Relaxed structures: LaSi

Films of LaSi with (100) faces were cut to different thicknesses. Each has the bulk's composition, and bare surfaces. The in-plane lattice was held at the bulk's, and all atoms relaxed.

The (100) surface of LaSi (Cmcm), 4.6 Å film, relaxed in PBE (VASP):
16
Lattice="13.4213 0 0 0 6.6477 0 0 0 15.2928" pbc="T T F"
La 12.74 1.662 5.839
La 0.682 4.986 5.839
La 3.358 1.662 6.615
La 10.063 4.986 6.615
Si 7.815 0.413 7.303
Si 7.815 2.91 7.303
Si 5.606 3.737 7.303
Si 5.606 6.234 7.303
Si 1.104 0.413 7.99
Si 1.104 2.91 7.99
Si 12.317 3.737 7.99
Si 12.317 6.234 7.99
La 10.069 1.662 8.678
La 3.352 4.986 8.678
La 6.029 1.662 9.453
La 7.392 4.986 9.453

The (100) surface of LaSi (Cmcm), 6.9 Å film, relaxed in PBE (VASP):
24
Lattice="13.4213 0 0 0 6.6477 0 0 0 17.5856" pbc="T T F"
Si 7.817 0.466 6.567
La 12.702 1.662 6.64
Si 7.817 2.858 6.567
Si 5.604 3.79 6.567
La 0.719 4.986 6.64
Si 5.604 6.182 6.567
La 3.129 1.662 6.664
La 10.292 4.986 6.664
Si 1.218 0.423 8.793
La 5.916 1.662 8.793
La 9.677 1.662 8.793
Si 1.218 2.901 8.793
Si 12.203 3.747 8.793
La 3.744 4.986 8.793
La 7.505 4.986 8.793
Si 12.203 6.225 8.793
La 3.129 1.662 10.921
La 12.702 1.662 10.946
La 0.719 4.986 10.946
La 10.292 4.986 10.921
Si 7.817 0.466 11.019
Si 7.817 2.858 11.019
Si 5.604 3.79 11.019
Si 5.604 6.182 11.019

The (100) surface of LaSi (Cmcm), 9.2 Å film, relaxed in PBE (VASP):
32
Lattice="13.4213 0 0 0 6.6477 0 0 0 19.8784" pbc="T T F"
La 12.702 1.662 6.49
La 0.72 4.986 6.49
La 3.203 1.662 6.579
La 10.219 4.986 6.579
Si 7.816 0.451 6.703
Si 7.816 2.873 6.703
Si 5.605 3.775 6.703
Si 5.605 6.197 6.703
Si 1.231 0.427 8.617
Si 1.231 2.897 8.617
Si 12.19 3.751 8.617
Si 12.19 6.221 8.617
La 9.7 1.662 8.852
La 3.721 4.986 8.852
La 5.981 1.662 8.996
La 7.441 4.986 8.996
La 12.691 1.662 10.883
La 0.73 4.986 10.883
La 2.989 1.662 11.026
La 10.432 4.986 11.026
Si 7.942 0.427 11.262
Si 7.942 2.897 11.262
Si 5.479 3.751 11.262
Si 5.479 6.221 11.262
Si 1.105 0.451 13.176
Si 1.105 2.873 13.176
Si 12.316 3.775 13.176
Si 12.316 6.197 13.176
La 9.913 1.662 13.3
La 3.508 4.986 13.3
La 5.991 1.662 13.389
La 7.43 4.986 13.389

The (100) surface of LaSi (Cmcm), 11.5 Å film, relaxed in PBE (VASP):
40
Lattice="13.4213 0 0 0 6.6477 0 0 0 22.1713" pbc="T T F"
Si 7.821 0.458 6.604
La 3.112 1.662 6.62
La 12.702 1.662 6.604
Si 7.821 2.866 6.604
Si 5.601 3.782 6.604
La 0.719 4.986 6.604
La 10.31 4.986 6.62
Si 5.601 6.189 6.604
Si 1.226 0.421 8.752
La 5.954 1.662 8.85
La 9.721 1.662 8.798
Si 1.226 2.903 8.752
Si 12.196 3.745 8.752
La 3.7 4.986 8.798
La 7.467 4.986 8.85
Si 12.196 6.227 8.752
Si 7.92 0.437 11.086
La 3.001 1.662 11.086
La 12.733 1.662 11.086
Si 7.92 2.887 11.086
Si 5.502 3.76 11.086
La 0.689 4.986 11.086
La 10.42 4.986 11.086
Si 5.502 6.211 11.086
La 5.954 1.662 13.322
La 7.467 4.986 13.322
Si 1.226 0.421 13.419
La 9.721 1.662 13.373
Si 1.226 2.903 13.419
Si 12.196 3.745 13.419
La 3.7 4.986 13.373
Si 12.196 6.227 13.419
Si 7.821 0.458 15.567
La 3.112 1.662 15.551
La 12.702 1.662 15.567
Si 7.821 2.866 15.567
Si 5.601 3.782 15.567
La 0.719 4.986 15.567
La 10.31 4.986 15.551
Si 5.601 6.189 15.567
